MoTeS4 (P2/m)

MoTeS4 was modelled from TeS2 (R-3m) by replacing 50% of the Te by Mo in an ordered pattern.

How was it computed?
r2SCAN+rVV10: meta-GGA DFT (our DFT code), gave the structure
rVV10: plane-wave DFT (our DFT code), relaxed for itself
PBEsol+SOC: plane-wave DFT (VASP), at the r2SCAN+rVV10 geometry
optB88-vdW: plane-wave DFT (VASP), at the r2SCAN+rVV10 geometry

Computing times, on virtual CPUs of a shared AMD EPYC server
Method | k-points | One run
r2SCAN+rVV10 (our DFT code) | 6×10×6 | 83 s on 2 CPUs
rVV10 (our DFT code) | 6×10×6 | 91 s on 1 CPU
PBEsol+SOC (VASP) | 6×10×6 | not given
optB88-vdW (VASP) | 6×10×6 | not given
r2SCAN (our DFT code) | 6×10×6 | 64 s on 1 CPU
OFR2 (VASP) | 6×10×6 | not given
HSE06 (our DFT code) | 5×8×5 | 72 s on 4 CPUs
HSEsol (our DFT code) | 4×6×3 | 66 s on 2 CPUs
PBEsol+DMFT (w2dynamics) | 10×6×6 | not given
One run is the wall time to compute the 6-atom cell from scratch, at fixed geometry with those k-points, plus any analysis of its bands, orbitals and charges, which differs between methods. DMFT's k-points and times are for primitive cells, which can have fewer atoms, and one run covers its bands and all the iterations of its loop.

r2SCAN+rVV10 tends to overstate a metal's moments. The formation energy's elemental references include the S8 molecule. The density of states is a broadened average over interpolated bands, and can be 20% or more from the value at the Fermi level itself. The spins were started parallel, and another order may lie lower.

Where are the atoms?
The crystal is monoclinic (P2/m). Its primitive cell in extended XYZ format, in Å:
6
Lattice="0 -2.1392 5.7664 3.6565 0 0 0 6.4199 0.0704" pbc="T T T"
S 0 4.402 1.479
S 1.828 0.993 1.353
S 1.828 3.287 4.484
S 0 -0.122 4.358
Mo 0 0 0
Te 1.828 3.21 0.035

What is known of its stability?
At 0 K, r2SCAN+rVV10 finds no imaginary vibration at the zone centre.

What does the calculation predict?
Property | r2SCAN+rVV10 | rVV10 | PBEsol+SOC | optB88-vdW
Formation energy (eV/atom) | −0.357 | −0.291 | n/a | n/a
Spin moment per atom (μB) | 0.33 | 0.12 | 0.00 | 0.33
Volume per atom (Å³) | 22.65 | 22.65 | n/a | n/a
Bulk modulus (GPa) | n/a | 38 | n/a | n/a
Density of states at E_F (states/eV per atom) | 0.18 | 0.51 | 0.76 | 0.38
Shear modulus (GPa) | n/a | 17 | n/a | n/a

It has no band gap in r2SCAN+rVV10. Dynamical mean-field theory (PBEsol+DMFT in w2dynamics; U = 3.2 eV and J = 0.53 eV on Mo d; a static U of 3 eV on S p and 2 eV on Te p) describes the paramagnet at 600 K. Such results depend on U and J, and some true Mott insulators stay metals. The paramagnet is a bad metal, in which d electrons of Mo scatter too strongly to form quasiparticles, so it has no mass enhancement. It has unscreened d moments of up to 1.7 μB.